Crystal record: RuPtCu2Al8 (C222)

This crystal was built from IrPtCu2Al8 (C222; itself made from Al2Cu by substitution) by replacing Ir by Ru.

Method
The geometry is from PBE (VASP, 500 eV cutoff) under symmetry constraints. Values from the machine-learned potential MACE-MPA-0 follow a separate relaxation.

Computing times, on virtual CPUs of a shared server
Method | k-points | One run
PBE (VASP) | 7×7×4 | 3.9 min on 2 CPUs
MACE-MPA-0 | n/a | under 1 s on 1 CPU
One run is the wall time to compute the 12-atom cell from scratch, at fixed geometry with those k-points, plus any analysis of its bands, orbitals and charges, which differs between methods.

The density of states is a broadened average over interpolated bands, and can be 20% or more from the value at the Fermi level itself.

Properties
Property | Method and value
Formation energy (eV/atom) | PBE gives −0.377, MACE-MPA-0 gives −0.432
Volume per atom (Å³) | PBE gives 15.53, MACE-MPA-0 gives 15.44
Bulk modulus (GPa) | MACE-MPA-0 gives 139
Density of states within 0.4 eV of E_F (states/eV per atom) | PBE gives 0.44

It has no band gap in PBE.

Stability
At 0 K, MACE-MPA-0 finds no imaginary vibration in a supercell of 48 atoms.

Structure
data_RuPtCu2Al8
_symmetry_space_group_name_H-M 'C222'
_symmetry_Int_Tables_number 21
_cell_length_a 5.061
_cell_length_b 8.562
_cell_length_c 8.603
_cell_angle_alpha 90
_cell_angle_beta 90
_cell_angle_gamma 90
loop_
_atom_site_label
_atom_site_fract_x
_atom_site_fract_y
_atom_site_fract_z
Al1 0.2389 0.0887 0.2464
Al2 0.25 0.25 0.5918
Al3 0.25 0.75 0.0848
Cu1 0 0.5 0
Cu2 0 0 0.5
Ru1 0 0 0
Pt1 0 0.5 0.5